Li2NiVF7 (Imma)

The starting structure is that of Na2NiCrF7 (Imma), with Cr replaced by V, and Na replaced by Li.

VASP relaxed the atoms and the lattice in PBE+U, with PBE PAW potentials (Li_sv, F, V_pv, Ni_pv), a 520 eV cutoff, Gaussian smearing of 0.05 eV, U = 3.25 eV on V d, U = 6.2 eV on Ni d and 4×4×4 k-points along the computed cell's own vectors. r2SCAN was run once at that geometry, with no U, from the same starting spins. The spins are collinear and spin–orbit coupling is left out, so no moment has an orbital part. An atom's moment is the part within a sphere round it, so the atoms' moments needn't add up to the cell's. In a test, such moments on V to Ni lay typically 0.2 to 0.4 μB from measured ordered moments. In a test, a search of spin orders like the one below ended with antiparallel spins for three in four known antiferromagnets, and with parallel ones for seven in eight ferromagnets.

Computing times, on virtual CPUs of a shared server
Method | k-points | Work | Runs | Total CPU time
PBE+U (VASP) | 4×4×4 | 1 cell of 22 atoms, relaxed | 6 | 10 h
r2SCAN (VASP) | 4×4×4 | 1 cell of 22 atoms, fixed geometry | 1 | 3.6 h
A total includes any relaxation, mostly from another method's geometry, and further runs for band edges, spin states, other properties or references, whose cells and meshes can differ.

A machine-learned potential finds that the relaxed structure, once disturbed, distorts and gains about 42 meV per atom or more. The PBE+U formation energy is against the pure elements, each relaxed by the same method but with no U on V or Ni. It includes the fitted corrections of Wang et al. (2021) that the Materials Project uses: −0.462 eV for each F, −1.700 eV for each V and −2.541 eV for each Ni. In a test on known compounds, such values lay typically 0.05 eV per atom from measured enthalpies, and over 0.18 in one case of ten. It doesn't show whether the crystal is stable against other compounds.

The crystal is orthorhombic, Imma (No. 74), with a = 7.355 Å, b = 10.355 Å, c = 6.971 Å. These and the sites are of the conventional cell, and the computed one has 22 atoms.

Element | Site | Position | Spin moment in PBE+U (μB) | Spin moment in r2SCAN (μB)
Li | 4a | 0, 0, 0 | 0.00 | 0.00
Li | 4d | 1/4, 1/4, 3/4 | 0.00 | 0.00
F | 8h | 0, 0.5766, 0.2375 | 0.00 | 0.00
F | 4e | 0, 1/4, 0.1511 | −0.05 | −0.07
F | 16j | 0.2992, 0.1227, 0.0386 | −0.02 | −0.03
V | 4b | 0, 0, 1/2 | 1.89 | 1.87
Ni | 4c | 1/4, 1/4, 1/4 | −1.84 | −1.76

Property | Method and value
Net spin moment of the 22-atom cell | PBE+U gives 0.00 μB, r2SCAN gives 0.00 μB
Formation energy | PBE+U gives −2.910 eV/atom
Volume | PBE+U gives 12.07 Å³ per atom

In PBE+U the state given has antiparallel spins that cancel, and a gap at the computed k-points. Its spins started with sizes of 3 μB on V and 3 μB on Ni. The crystal was first relaxed from a start with parallel spins, and two other patterns of signs were then tried at that geometry. The lower lay 10 meV per atom of Ni or V below the first state, so it was relaxed in its turn and is the one given. The first had parallel spins, with a net moment of 8.00 μB for this cell. So small a difference leaves the true order open. The relaxation kept the symmetry of the atoms and their starting spins. Any distortions of under 0.02 Å were then averaged out.